Relaxed structures from a DFT study of interstitial Cl in CaF2 (Fm-3m)

They can include metastable forms and reference structures, such as a clean host or a free molecule. Learned potentials proposed many of the starting structures, and made any amorphous part.

A periodic cell (Ca20ClF40, charge -1), relaxed in r2SCAN:
61
Lattice="-2.7192 5.4383 8.1575 8.1575 5.4383 2.7192 -8.1575 5.4383 -2.7192" pbc="T T T"
F -6.807 6.81 -1.39
Ca -5.403 5.39 -0.056
Ca -2.72 2.717 -0.004
Ca -2.72 8.157 -0.004
Ca -0.035 5.39 0.051
F -6.667 6.66 1.213
F -1.389 4.059 1.346
F 1.35 4.066 1.329
F -4.069 6.817 1.327
F -4.07 9.497 1.327
F -4.085 4.074 1.356
F -1.36 6.803 1.361
F 1.367 6.81 1.387
F -1.36 9.51 1.362
F 1.368 9.505 1.386
Ca -0.006 2.719 2.746
Ca -2.772 5.488 2.68
Ca 2.754 5.484 2.663
Cl -8.159 8.156 2.717
Ca -5.466 8.156 2.714
Ca 0.012 8.157 2.732
Ca -2.773 10.825 2.679
Ca 8.122 5.485 2.769
F -1.504 4.217 3.944
F 1.49 4.214 3.933
F -1.506 12.099 3.942
F -4.047 6.809 4.068
F -1.342 6.822 4.072
F 1.364 6.819 4.091
F 4.072 6.803 4.076
F 6.769 6.815 4.065
F -4.049 9.503 4.069
F -1.345 9.495 4.072
F 1.364 9.494 4.091
F -4.107 12.247 4.084
F -9.648 9.65 4.224
F -6.655 9.656 4.203
Ca -0.001 5.427 5.436
Ca -2.702 8.155 5.424
Ca 2.702 8.158 5.448
Ca 0 10.886 5.436
Ca -2.692 13.596 5.439
Ca -5.386 10.922 5.47
F -4.072 6.803 6.796
F -1.364 6.818 6.782
F 1.346 6.822 6.799
F -6.769 9.497 6.805
F -4.072 9.512 6.796
F -1.364 9.491 6.781
F 1.345 9.496 6.799
F 4.052 9.503 6.803
F -6.797 12.239 6.788
F -4.087 12.255 6.821
F -1.487 12.095 6.941
F 1.51 12.102 6.925
Ca -0.012 8.157 8.139
Ca 0.005 13.595 8.129
Ca 2.773 10.828 8.189
F 1.359 9.511 9.507
F 4.068 9.497 9.541
F 1.387 12.253 9.524

A periodic cell (Ca20ClF40, charge +1), relaxed in r2SCAN:
61
Lattice="-2.7192 5.4383 8.1575 8.1575 5.4383 2.7192 -8.1575 5.4383 -2.7192" pbc="T T T"
F -4.089 4.111 -1.325
F -4.168 6.881 -1.343
F -6.816 6.756 -0.915
Ca -2.656 2.682 0.01
Ca 0.034 5.396 0.015
Ca -0.403 10.445 0.033
Ca -5.384 5.326 0.119
Ca -2.799 8.024 0.065
F -1.342 6.715 1.345
F -4.008 4.021 1.387
F -1.315 4.024 1.381
F 1.464 4.046 1.38
F -4.103 6.728 1.413
F 1.37 6.792 1.381
F 4.106 6.881 1.369
F -4.133 9.49 1.386
F 1.254 9.525 1.388
F 4.235 4.287 1.481
F -6.802 6.8 1.452
F -1.543 9.311 1.498
Ca -2.69 5.423 2.742
Ca -5.47 8.169 2.736
Ca -0.066 2.767 2.81
Ca 2.741 5.483 2.753
Ca 0.005 8.104 2.772
Ca -2.771 10.873 2.759
F -1.357 6.792 4.026
F -1.361 4.08 4.128
F 1.358 4.073 4.068
F 6.825 6.668 4.099
F 1.39 6.783 4.115
F 4.114 6.792 4.095
F -4.056 6.865 4.064
F 1.363 9.477 4.097
F -9.619 9.55 4.095
F -6.842 9.569 4.097
F -4.152 9.572 4.092
F -1.364 9.553 4.099
F -4.115 12.239 4.101
F -1.393 12.245 4.083
Ca 0.061 5.385 5.389
Ca 2.767 8.158 5.439
Ca -2.776 8.27 5.357
Ca -0.007 10.926 5.426
Ca -2.742 13.548 5.444
Ca -5.504 10.915 5.467
F -1.347 6.845 6.391
F 1.539 9.722 6.699
F -3.99 6.712 6.822
F 1.332 6.926 6.819
F -4.07 9.483 6.801
F -1.258 9.505 6.809
F 4.13 9.541 6.813
F -4.106 12.15 6.828
F -1.372 12.239 6.818
F 1.34 12.318 6.852
Ca 2.798 11.007 8.131
Cl -1.354 6.793 8.175
Ca 0.408 8.587 8.168
Ca -0.036 13.637 8.183
F 3.927 9.306 9.438

A periodic cell (Ca20ClF40, atomic moments summing to 0.9 μB), relaxed in r2SCAN:
61
Lattice="-2.7192 5.4383 8.1575 8.1575 5.4383 2.7192 -8.1575 5.4383 -2.7192" pbc="T T T"
F -6.797 6.809 -1.397
Ca -5.406 5.39 -0.056
Ca -0.032 0.046 0.05
Ca -2.719 2.718 -0.004
Ca -0.042 5.404 0.026
Ca -2.72 8.157 -0.004
F -6.69 6.671 1.228
F -4.083 4.068 1.339
F -1.375 4.065 1.335
F 1.369 4.083 1.315
F -4.062 6.799 1.315
F 4.08 4.071 1.362
F -1.363 6.805 1.351
F 1.348 6.793 1.399
F 4.095 6.809 1.379
F -4.035 9.511 1.359
F -1.359 9.527 1.373
F 1.358 9.504 1.391
Ca 0.044 2.762 2.661
Ca -2.761 5.471 2.672
Ca 2.76 5.472 2.687
Ca -5.38 8.118 2.673
Cl -8.157 8.156 2.716
Ca -0.008 8.171 2.724
Ca -2.73 10.869 2.719
F -1.472 4.211 3.96
F 1.489 4.184 3.961
F -4.052 6.802 4.068
F 1.356 6.823 4.081
F 4.088 6.795 4.086
F 6.785 6.824 4.118
F -1.373 6.859 4.057
F -6.793 9.513 4.072
F -4.099 9.513 4.061
F 1.365 9.481 4.099
F -1.363 9.554 4.086
F -4.059 12.238 4.091
F -1.365 12.238 4.08
F -9.625 9.641 4.204
Ca -0.044 5.513 5.392
Ca 2.729 8.14 5.438
Ca -2.726 8.174 5.433
Ca -5.426 10.882 5.434
Ca 0.044 10.802 5.48
Ca -2.777 13.632 5.48
F -4.074 6.807 6.812
F -1.365 6.832 6.772
F 1.364 6.759 6.785
F -6.785 9.49 6.753
F -4.086 9.518 6.785
F -1.355 9.491 6.791
F 1.374 9.454 6.813
F 4.054 9.512 6.803
F -6.799 12.223 6.778
F -4.123 12.241 6.793
F -1.489 12.129 6.91
F 1.473 12.102 6.911
Ca 0.007 8.144 8.147
Ca 2.761 10.842 8.199
Ca -0.044 13.551 8.211
F 4.062 9.514 9.555

A periodic cell (Ca20ClF40, atomic moments summing to 0.9 μB), relaxed in r2SCAN:
61
Lattice="-2.7192 5.4383 8.1575 8.1575 5.4383 2.7192 -8.1575 5.4383 -2.7192" pbc="T T T"
F -4.103 4.054 -1.352
F -6.714 6.73 -1.269
F -4.063 6.805 -1.325
Ca -2.842 2.57 -0.13
Ca -0.035 0.058 0.037
Ca -5.383 5.399 0.032
Ca -2.716 8.178 0.032
F -0.108 2.824 0.1
F 3.963 6.75 1.322
F 1.325 6.857 1.342
F -4.092 4.102 1.419
Cl -1.357 4.088 1.367
F 4.086 4.064 1.39
F 1.465 4.15 1.442
F -6.714 6.757 1.43
F -1.397 6.826 1.413
F -4.103 6.855 1.413
F -4.108 9.55 1.378
F -1.381 9.511 1.382
F 1.335 9.542 1.378
Ca -0.032 8.187 2.731
Ca 0.155 2.576 2.816
Ca 2.682 5.456 2.77
Ca -5.455 8.224 2.777
Ca -2.751 10.874 2.765
Ca -2.867 5.638 2.894
F 1.321 4.062 4.136
F -1.406 4.164 4.108
F 1.31 6.803 4.085
F 4.026 6.821 4.08
F 1.353 9.516 4.082
F -9.547 9.578 4.099
F -6.829 9.574 4.104
F -4.107 9.566 4.087
F -1.377 9.557 4.105
F -4.087 12.297 4.08
F -1.33 12.273 4.102
F 6.712 6.692 4.153
F -4.163 6.902 4.177
F -1.418 6.887 4.153
Ca 2.688 8.176 5.445
Ca -5.469 10.949 5.43
Ca 0.035 10.894 5.423
Ca -2.73 13.672 5.423
Ca -0.033 5.479 5.457
Ca -2.76 8.239 5.558
F -4.163 9.641 6.706
F -1.311 12.345 6.729
F -4.181 6.734 6.753
F -1.37 6.82 6.816
F 1.325 6.848 6.811
F 1.336 9.522 6.808
F -1.293 9.63 6.764
F 4.026 9.579 6.822
F -4.052 12.313 6.796
F 1.337 12.272 6.815
Ca -2.589 11.033 8.018
Ca -0.062 8.181 8.2
Ca 2.641 10.853 8.172
Ca -0.038 13.662 8.154
F 4.068 9.541 9.536

A periodic cell (Ca20ClF40, charge -1), relaxed in r2SCAN:
61
Lattice="-2.7192 5.4383 8.1575 8.1575 5.4383 2.7192 -8.1575 5.4383 -2.7192" pbc="T T T"
F -4.087 3.993 -1.335
F -4.099 6.681 -1.326
F -6.814 6.792 -1.262
Ca -2.768 2.606 -0.012
Ca -2.773 8.083 0.012
Ca -5.444 5.338 0.069
Ca -0.002 5.415 0.113
Ca 0.006 10.834 0.087
F 1.508 4.011 1.203
F -1.466 3.958 1.252
F -1.421 6.812 1.315
F 1.435 6.857 1.346
F -4.143 9.384 1.335
F -4.08 3.983 1.414
F 4.082 3.989 1.384
F -4.026 6.69 1.397
F 4.058 6.693 1.389
F -1.369 9.415 1.387
F 1.348 9.489 1.426
F -6.647 6.593 1.507
F -6.715 9.323 1.47
Ca 0.074 2.981 2.615
Ca -2.82 10.675 2.629
F 0.031 5.316 2.701
Ca 2.586 5.385 2.736
Ca -2.606 5.374 2.752
Ca -5.418 7.999 2.782
Ca -0.003 7.976 2.771
F 6.737 6.705 3.977
Cl -1.26 12.21 4.038
F -4.067 6.682 4.111
F 4.051 6.678 4.082
F -6.797 9.424 4.102
F -4.095 9.403 4.09
F -1.369 9.366 4.09
F 1.368 9.365 4.136
F -4.13 12.124 4.12
F -1.497 4.041 4.248
F -1.42 6.785 4.196
F 1.432 6.764 4.21
F -9.532 9.458 4.165
Ca 0 5.351 5.377
Ca -2.73 8.103 5.495
Ca 2.779 8.06 5.494
Ca -5.439 10.78 5.46
Ca 0.109 10.661 5.567
Ca -2.821 13.596 5.607
F -4.083 6.741 6.786
F 1.349 6.671 6.832
F -1.344 9.406 6.811
F -4.075 9.471 6.81
F -4.125 12.171 6.837
F -1.36 6.697 6.856
F 1.419 9.367 6.879
F 4.06 9.441 6.867
F -1.38 12.148 6.894
F 1.357 12.124 6.886
Ca 0.034 8.009 8.163
Ca 2.721 10.803 8.22
Ca 0.005 13.553 8.164
F 4.044 9.499 9.618

A periodic cell (Ca39ClF78, charge -1), relaxed in r2SCAN:
118
Lattice="-8.1575 5.4383 8.1575 -8.1575 -8.1575 5.4383 8.1575 5.4383 8.1575" pbc="T T T"
Cl -1.264 -1.321 1.287
Ca -2.826 0.099 2.832
F -4.047 -4.057 4.064
F -1.365 -1.376 4.146
F -4.108 -1.328 4.114
F 1.338 1.341 4.076
F -4.14 1.41 4.145
F -1.38 1.369 4.133
Ca -5.517 -5.388 5.435
Ca -2.718 -2.716 5.445
Ca -0.013 -0.007 5.437
Ca 2.669 2.702 5.402
Ca -5.48 0.013 5.48
Ca -2.711 2.733 5.462
F -4.065 -4.061 6.791
F -1.369 -1.354 6.82
F -6.81 -1.339 6.813
F -4.079 -1.344 6.807
F -6.822 1.396 6.822
F -4.088 1.365 6.822
F -1.365 1.366 6.813
F 1.334 1.357 6.799
F 4.013 4.046 6.767
F -4.085 4.083 6.797
F -1.369 4.085 6.812
F 1.343 4.067 6.8
F -6.825 4.155 6.835
F -6.679 -6.873 6.873
F -6.712 -3.985 6.876
Ca -8.158 -5.426 8.046
Ca -5.425 -2.691 8.176
Ca -8.167 -0.012 8.175
Ca -2.712 0.013 8.169
Ca -5.451 2.735 8.173
Ca -0.004 2.727 8.169
F -9.513 -4.092 9.533
F -6.812 -4.085 9.52
F -4.102 -4.096 9.497
F -9.517 -1.389 9.538
F -6.793 -1.376 9.539
F -4.073 -1.351 9.52
F -1.36 -1.344 9.502
F -9.524 1.277 9.527
F -4.084 1.364 9.526
F -1.36 1.373 9.506
F 1.355 1.373 9.502
F -4.023 4.098 9.504
F -1.345 4.096 9.518
F 1.344 4.096 9.52
F 4.033 4.092 9.5
F -6.78 1.295 9.551
F -6.63 3.98 9.636
Ca -2.749 -2.749 10.838
Ca 2.743 2.763 10.849
Ca -8.158 -2.736 10.879
Ca -10.873 0.003 10.888
Ca -5.404 -0.031 10.902
Ca -2.729 2.743 10.851
Ca -5.405 5.41 10.91
Ca -0.003 5.439 10.901
Ca -0.001 0.055 10.96
Ca -8.025 2.601 10.996
F -1.456 -1.406 12.107
F -12.199 -1.351 12.245
F -9.499 -1.361 12.244
F -6.803 -1.378 12.248
F -4.073 1.351 12.246
F -1.432 1.461 12.154
F 1.453 1.485 12.153
F -1.354 4.094 12.239
F 1.357 4.115 12.249
F -4.069 6.793 12.235
F -1.369 6.808 12.242
F -4.082 -1.379 12.256
F -9.483 1.332 12.264
F -6.733 1.287 12.313
F -6.774 4.041 12.308
F -4.065 4.056 12.255
F 1.342 6.816 12.253
Ca 0.088 -2.353 13.476
Ca -10.875 -2.698 13.598
Ca -5.442 -2.714 13.598
Ca -8.157 -0.029 13.629
Ca -2.61 0.022 13.596
F 0.037 -0.019 13.559
Ca 0.008 2.618 13.591
Ca -5.405 2.701 13.639
Ca -2.705 5.41 13.583
Ca -0.015 8.185 13.606
F -1.44 9.473 14.808
F -12.217 -1.342 14.947
F -9.514 1.359 14.94
F -4.143 6.737 14.895
F -1.378 6.769 14.947
F -9.514 -1.36 14.971
F -6.81 -1.36 14.974
F -4.139 -1.341 14.982
F -6.807 1.361 14.982
F -4.078 1.353 14.969
F -1.418 1.471 15.024
F -6.802 4.071 14.96
F -4.077 4.073 14.975
F -1.352 4.092 14.956
F -1.504 -1.298 15.091
Ca -2.83 8.059 16.189
Ca -10.885 -0.001 16.299
Ca -5.458 0.017 16.323
Ca -8.17 2.736 16.321
Ca -2.721 2.738 16.339
Ca -5.479 5.421 16.32
F -9.525 1.363 17.613
F -6.814 4.082 17.649
F -4.099 6.787 17.646
F -6.799 1.37 17.691
F -4.065 1.362 17.671
F -4.08 4.095 17.676
Ca -5.397 2.705 18.999
F -6.629 4.109 20.223

A periodic cell (Ca39ClF78, charge +1), relaxed in r2SCAN:
118
Lattice="-8.1575 5.4383 8.1575 -8.1575 -8.1575 5.4383 8.1575 5.4383 8.1575" pbc="T T T"
F -1.55 -1.555 1.461
Ca -2.754 0.003 2.76
F -3.886 -3.885 3.978
F -4.077 -1.316 4.098
F -1.297 -1.303 4.081
F -4.089 1.369 4.091
F -1.379 1.392 4.098
F 1.367 1.37 4.164
Cl -6.793 -6.792 5.437
Ca -5.013 -5.01 5.435
Ca -2.594 -2.591 5.443
Ca -5.45 0.014 5.442
Ca 0.026 0.026 5.46
Ca -2.738 2.73 5.462
Ca 2.707 2.719 5.451
F -6.678 -4.112 6.811
F -6.785 -1.377 6.797
F -4.068 -1.29 6.787
F -1.323 -1.305 6.828
F -6.81 1.379 6.797
F -4.115 1.417 6.808
F -1.372 1.389 6.79
F 1.346 1.375 6.835
F -4.127 4.133 6.793
F -1.404 4.114 6.81
F 1.331 4.09 6.786
F 4.022 4.06 6.803
F -3.89 -3.877 6.892
F -6.814 -6.819 7.232
Ca -2.748 0.042 8.143
Ca -0.024 2.759 8.139
Ca -5.432 -2.668 8.197
Ca -8.144 -0.013 8.153
Ca -5.483 2.762 8.162
Ca -8.219 -5.363 8.275
F -4.102 -4.094 9.523
F -6.812 -4.043 9.534
F -9.503 -1.37 9.504
F -6.79 -1.334 9.532
F -4.08 -1.331 9.516
F -1.394 -1.344 9.503
F -9.513 1.316 9.499
F -6.801 1.382 9.521
F -4.1 1.403 9.512
F -1.398 1.403 9.484
F 1.326 1.382 9.505
F -6.909 4.115 9.523
F -4.121 4.123 9.533
F -1.401 4.103 9.514
F 1.331 4.089 9.504
F 4.033 4.074 9.502
F -9.54 -4.044 9.559
Ca -2.764 -2.733 10.837
Ca -10.837 -0.004 10.836
Ca -0.075 0.064 10.754
Ca 2.709 2.759 10.835
Ca -8.164 -2.687 10.901
Ca -5.426 0.018 10.885
Ca -8.143 2.679 10.917
Ca -2.718 2.72 10.876
Ca -0.01 5.421 10.868
Ca -5.361 5.375 10.998
F -1.322 -1.487 12.218
F -4.057 -1.371 12.229
F -9.536 -1.341 12.243
F -6.794 -1.346 12.239
F -12.269 -1.244 12.23
F -4.036 1.337 12.239
F -1.315 1.317 12.218
F 1.473 1.326 12.227
F -1.336 4.037 12.24
F -6.76 4.056 12.245
F 1.365 4.056 12.231
F -1.357 6.771 12.235
F 1.354 6.773 12.221
F -9.467 1.365 12.252
F -6.765 1.35 12.25
F -4.037 4.036 12.269
F -4.044 6.784 12.25
Ca -10.914 -2.675 13.607
Ca -5.448 -2.717 13.582
Ca -8.144 -0.002 13.609
Ca -2.679 -0.043 13.584
Ca -5.411 2.679 13.614
Ca 0.045 2.679 13.59
Ca -2.689 5.398 13.61
Ca -0.005 8.107 13.556
F -4.055 -1.379 14.947
F -4.031 1.322 14.944
F -9.458 1.379 14.949
F -1.325 4.021 14.944
F -6.782 4.062 14.916
F -4.115 6.744 14.927
F -1.548 9.316 14.86
F 1.239 9.554 14.94
F -1.324 -1.473 14.96
F -6.799 -1.373 14.953
F -9.534 -1.347 14.963
F -12.269 -1.232 14.974
F -6.767 1.347 14.966
F -1.312 1.308 14.959
F -4.063 4.05 14.964
F -1.367 6.729 14.963
Ca -5.428 -0.034 16.29
Ca -8.143 2.719 16.301
Ca -2.698 2.708 16.292
Ca -5.462 5.411 16.293
Ca -2.842 8.03 16.311
Ca -0.427 10.446 16.317
Ca -10.83 0.015 16.355
F -4.055 1.323 17.631
F -6.804 4.069 17.587
F -6.783 1.322 17.655
F -9.494 1.377 17.667
F -4.057 4.045 17.656
F -4.137 6.74 17.674
Ca -5.375 2.643 18.915
F -6.777 4.1 19.958

A periodic cell (Ca39ClF78, atomic moments summing to 0.9 μB), relaxed in r2SCAN:
118
Lattice="-8.1575 5.4383 8.1575 -8.1575 -8.1575 5.4383 8.1575 5.4383 8.1575" pbc="T T T"
F -1.349 -1.38 1.353
Ca -2.683 -0.045 2.686
F -3.961 1.23 3.955
F -4.082 -4.101 4.079
F -4.071 -1.412 4.088
F -1.35 -1.381 4.077
F -1.303 1.336 4.062
F 1.386 1.355 4.073
Ca -5.436 -5.441 5.438
Ca -2.719 -2.739 5.437
Ca 0.016 -0.003 5.428
Cl -5.438 2.719 5.439
Ca -2.648 2.67 5.393
Ca 2.72 2.719 5.439
Ca -5.39 -0.074 5.491
F -6.792 -6.8 6.8
F -6.789 -4.093 6.795
F -4.077 -4.102 6.803
F -6.789 -1.408 6.817
F -4.06 -1.42 6.822
F -1.368 -1.35 6.779
F -1.314 1.351 6.794
F 1.366 1.367 6.794
F -4.072 4.079 6.798
F -1.376 4.067 6.791
F 1.351 4.077 6.803
F 4.056 4.081 6.806
F -6.927 1.234 6.915
F -3.957 1.235 6.926
F -6.914 4.21 6.923
Ca -8.14 -5.435 8.156
Ca -5.435 -2.737 8.172
Ca -8.193 -0.039 8.206
Ca -2.683 -0.037 8.204
Ca -5.484 2.672 8.227
Ca 0.001 2.722 8.155
Ca -2.712 5.443 8.166
Ca 2.714 5.44 8.162
F -9.47 -4.09 9.508
F -6.788 -4.086 9.525
F -4.083 -4.086 9.523
F -9.535 -1.381 9.541
F -6.804 -1.38 9.536
F -4.083 -1.37 9.53
F -1.35 -1.367 9.539
F -9.535 1.348 9.529
F -1.357 1.365 9.521
F 1.359 1.383 9.513
F -4.085 4.066 9.499
F -1.361 4.082 9.512
F 1.354 4.088 9.523
F 4.075 4.081 9.516
F -6.817 1.335 9.566
F -4.086 1.35 9.562
F -6.804 4.069 9.56
Ca -8.157 -2.731 10.889
Ca -2.734 -2.717 10.889
Ca -10.887 -0.004 10.885
Ca -5.444 -0.012 10.893
Ca 0 0.021 10.88
Ca -8.161 2.703 10.889
Ca -2.72 2.722 10.875
Ca 2.717 2.722 10.877
Ca -5.431 5.435 10.874
Ca -0.007 5.433 10.87
F -12.247 -1.383 12.228
F -9.521 -1.367 12.244
F -4.085 -1.358 12.235
F -1.368 -1.339 12.241
F -9.52 1.344 12.244
F -6.798 1.355 12.243
F -4.078 1.362 12.234
F -1.357 1.375 12.232
F 1.363 1.383 12.237
F -6.791 4.076 12.239
F -4.069 4.083 12.222
F -1.355 4.086 12.23
F 1.372 4.102 12.246
F -4.069 6.798 12.232
F -1.341 6.81 12.244
F 1.354 6.797 12.237
F -6.805 -1.365 12.254
Ca -0.035 -2.674 13.632
Ca -8.156 -0.003 13.6
Ca -2.716 0.015 13.586
Ca -5.432 2.731 13.582
Ca 0.012 2.723 13.591
Ca -2.718 5.45 13.585
Ca -0.071 8.207 13.643
F -12.231 -1.369 14.949
F -4.074 -1.351 14.914
F -6.79 1.371 14.914
F -4.059 1.385 14.909
F -1.34 1.371 14.946
F -6.794 4.089 14.942
F -4.071 4.099 14.939
F -1.34 4.1 14.935
F -4.085 6.804 14.948
F -9.515 -1.362 14.962
F -6.79 -1.347 14.975
F -1.369 -1.339 14.966
F -9.52 1.354 14.954
F -1.405 6.809 14.966
F -1.412 9.54 14.976
Ca -5.392 0.048 16.247
Ca -10.877 -0.003 16.319
Ca -8.194 2.757 16.27
Ca -2.682 2.759 16.27
Ca -5.44 5.456 16.302
Ca -2.735 8.153 16.319
F -6.921 1.483 17.549
F -3.949 1.485 17.56
F -9.562 1.37 17.68
F -6.816 4.14 17.652
F -4.087 4.127 17.659
F -4.086 6.811 17.678
Ca -5.487 2.793 18.983
F -6.806 4.13 20.385

A periodic cell (Ca20ClF40, charge -1), relaxed in r2SCAN:
61
Lattice="-2.7192 5.4383 8.1575 8.1575 5.4383 2.7192 -8.1575 5.4383 -2.7192" pbc="T T T"
F -4.031 3.978 -1.33
F -6.646 6.592 -1.348
F -4.03 6.759 -1.274
Ca -2.599 2.664 0.048
Ca -5.311 5.265 -0.015
Ca 0.003 0.052 0.064
F -0.067 2.668 0.12
Ca -0.018 5.348 0.069
Ca -2.68 8.133 0.082
F -4.08 4.007 1.433
F -1.524 4.225 1.43
F -1.324 6.801 1.43
F 1.365 6.76 1.44
Cl -6.833 6.865 1.368
F 1.378 9.429 1.412
F -1.328 9.497 1.442
F 4.083 4.018 1.451
F 1.447 4.152 1.494
F -3.998 6.777 1.45
F 4.08 6.761 1.462
F -4.022 9.492 1.465
Ca -0.113 2.806 2.446
Ca 2.759 5.446 2.827
Ca -2.756 5.463 2.833
Ca 0 8.122 2.79
Ca -5.325 8.25 2.912
Ca -2.72 10.825 2.85
F -1.341 4.013 4.087
F -1.371 6.752 4.149
F -9.507 9.467 4.131
F 1.45 4.185 4.197
F 6.689 6.67 4.244
F -4.079 6.808 4.194
F 1.357 6.805 4.152
F 4.083 6.776 4.176
F -1.376 9.418 4.185
F 1.358 9.446 4.153
F -6.787 9.495 4.178
F -4.036 9.531 4.223
F -1.485 12.14 4.225
F -4.128 12.236 4.154
Ca 0.02 5.377 5.469
Ca 2.706 8.127 5.508
Ca -5.454 10.903 5.499
Ca -2.708 13.567 5.513
Ca -0.086 10.768 5.574
Ca -2.729 8.104 5.678
F -4.17 6.652 6.796
F -1.298 6.679 6.772
F -4.156 9.582 6.794
F 1.335 6.772 6.871
F 1.331 9.448 6.885
F -1.329 9.518 6.86
F 4.07 9.508 6.874
F -4.055 12.221 6.871
F -1.373 12.188 6.906
F 1.362 12.184 6.938
Ca -0.104 8.095 8.244
Ca 2.673 10.796 8.229
Ca -0.01 13.531 8.223
F 4.093 9.472 9.592

A periodic cell (Ca20ClF40, charge +1), relaxed in HSE06:
61
Lattice="-2.7192 5.4383 8.1575 8.1575 5.4383 2.7192 -8.1575 5.4383 -2.7192" pbc="T T T"
F -4.096 4.124 -1.321
F -4.158 6.893 -1.337
F -6.816 6.751 -0.931
Ca -2.662 2.684 0.012
Ca 0.031 5.398 0.013
Ca -0.399 10.446 0.033
Ca -5.389 5.329 0.126
Ca -2.801 8.019 0.068
F -1.345 6.71 1.343
F -4.015 4.027 1.385
F -1.31 4.014 1.382
F 1.469 4.049 1.378
F -4.101 6.726 1.41
F 1.374 6.789 1.382
F 4.11 6.885 1.37
F -4.135 9.486 1.386
F 1.249 9.518 1.388
F 4.216 4.277 1.461
F -6.808 6.8 1.467
F -1.533 9.318 1.476
Ca -2.688 5.42 2.742
Ca -5.471 8.172 2.735
Ca -0.065 2.765 2.816
Ca 2.744 5.48 2.755
Ca 0.006 8.102 2.77
Ca -2.773 10.872 2.758
F -1.351 6.792 4.01
F -1.352 4.077 4.123
F 1.35 4.076 4.073
F 6.817 6.658 4.094
F 1.395 6.781 4.112
F 4.112 6.79 4.096
F -4.058 6.867 4.069
F -9.626 9.545 4.098
F 1.368 9.478 4.098
F -6.848 9.579 4.095
F -4.145 9.567 4.093
F -1.369 9.553 4.099
F -4.113 12.242 4.101
F -1.396 12.25 4.086
Ca 0.062 5.388 5.381
Ca 2.771 8.159 5.44
Ca -2.771 8.266 5.352
Ca -0.007 10.929 5.427
Ca -2.746 13.552 5.443
Ca -5.498 10.911 5.467
F -1.342 6.843 6.407
F 1.531 9.714 6.721
F -4.002 6.701 6.815
F 1.339 6.935 6.822
F -4.064 9.469 6.799
F -1.251 9.514 6.81
F 4.134 9.547 6.812
F -4.111 12.147 6.827
F -1.375 12.243 6.815
F 1.344 12.322 6.854
Ca 2.8 11.011 8.129
Cl -1.36 6.795 8.176
Ca 0.4 8.586 8.165
Ca -0.033 13.634 8.184
F 3.942 9.317 9.458

A periodic cell (Ca20ClF40, net moment 1 μB), relaxed in HSE06:
61
Lattice="-2.7192 5.4383 8.1575 8.1575 5.4383 2.7192 -8.1575 5.4383 -2.7192" pbc="T T T"
F -6.801 6.81 -1.408
Ca -0.021 0.038 0.039
Ca -2.718 2.718 -0.002
Ca -5.418 5.399 -0.044
Ca -0.036 5.411 0.014
Ca -2.719 8.157 -0.002
F -6.684 6.668 1.225
F -4.079 4.071 1.338
F -1.366 4.068 1.32
F 1.368 4.085 1.306
F -4.046 6.792 1.323
F 4.078 4.071 1.362
F -1.359 6.803 1.352
F 1.352 6.79 1.407
F 4.085 6.808 1.393
F -4.023 9.508 1.363
F -1.351 9.531 1.374
F 1.363 9.504 1.402
Ca 0.054 2.769 2.65
Ca -2.748 5.462 2.683
Ca 2.756 5.463 2.7
Ca -5.367 8.113 2.665
Cl -8.158 8.157 2.717
Ca -0.004 8.171 2.728
Ca -2.726 10.871 2.717
F -1.475 4.215 3.954
F 1.495 4.191 3.957
F -4.044 6.803 4.064
F 1.355 6.826 4.086
F 4.089 6.796 4.089
F 6.796 6.821 4.112
F -1.368 6.869 4.058
F -6.802 9.501 4.062
F -4.098 9.515 4.061
F 1.364 9.476 4.103
F -1.363 9.559 4.088
F -4.059 12.237 4.09
F -1.355 12.251 4.09
F -9.631 9.645 4.207
Ca -0.052 5.524 5.386
Ca 2.723 8.142 5.436
Ca -2.724 8.171 5.435
Ca -5.433 10.881 5.434
Ca 0.053 10.789 5.484
Ca -2.79 13.639 5.487
F -4.079 6.803 6.813
F -1.363 6.836 6.767
F 1.362 6.754 6.783
F 1.368 9.445 6.814
F -6.795 9.492 6.759
F -4.09 9.518 6.781
F -1.354 9.487 6.784
F 4.044 9.51 6.806
F -6.805 12.221 6.779
F -4.134 12.243 6.789
F -1.495 12.122 6.913
F 1.476 12.099 6.917
Ca 0.004 8.142 8.143
Ca 2.749 10.851 8.188
Ca -0.054 13.545 8.22
F 4.046 9.521 9.548

A periodic cell (Ca20ClF40, charge -1), relaxed in HSE06:
61
Lattice="-2.7192 5.4383 8.1575 8.1575 5.4383 2.7192 -8.1575 5.4383 -2.7192" pbc="T T T"
F -4.086 3.99 -1.329
F -4.099 6.684 -1.326
F -6.814 6.799 -1.264
Ca -2.757 2.607 -0.006
Ca -2.771 8.081 0.018
Ca -5.449 5.342 0.075
Ca -0.003 5.418 0.118
Ca 0.006 10.834 0.091
F -1.459 3.95 1.249
F 1.513 4.006 1.2
F -1.423 6.815 1.309
F 1.441 6.864 1.344
F -4.135 9.385 1.335
F -4.084 3.977 1.413
F 4.094 3.987 1.384
F -4.022 6.689 1.395
F 4.071 6.7 1.395
F -1.375 9.421 1.385
F 1.349 9.499 1.431
F -6.637 6.587 1.51
F -6.712 9.318 1.468
Ca 0.079 2.995 2.611
Ca -2.821 10.666 2.619
F 0.037 5.311 2.703
Ca 2.584 5.388 2.733
Ca -2.601 5.372 2.754
Ca -5.425 7.993 2.773
Ca -0.007 7.971 2.772
F 6.74 6.699 3.967
Cl -1.278 12.198 4.045
F -4.078 6.685 4.107
F 4.054 6.675 4.084
F -6.8 9.414 4.109
F -4.1 9.402 4.08
F -1.367 9.366 4.089
F 1.367 9.367 4.143
F -4.139 12.121 4.118
F -1.423 6.785 4.2
F 1.437 6.766 4.216
F -9.534 9.456 4.171
F -1.499 4.051 4.253
Ca -0.001 5.352 5.371
Ca -2.724 8.103 5.484
Ca 2.776 8.059 5.495
Ca -5.444 10.777 5.459
Ca 0.111 10.656 5.569
Ca -2.821 13.608 5.603
F -4.08 6.744 6.78
F 1.346 6.672 6.839
F -1.339 9.406 6.804
F -4.074 9.471 6.796
F -4.126 12.182 6.827
F -1.361 6.7 6.865
F 1.412 9.37 6.879
F 4.048 9.437 6.872
F 1.354 12.117 6.892
F -1.387 12.151 6.902
Ca 0.035 8.009 8.163
Ca 2.725 10.805 8.221
Ca 0 13.553 8.17
F 4.048 9.495 9.613
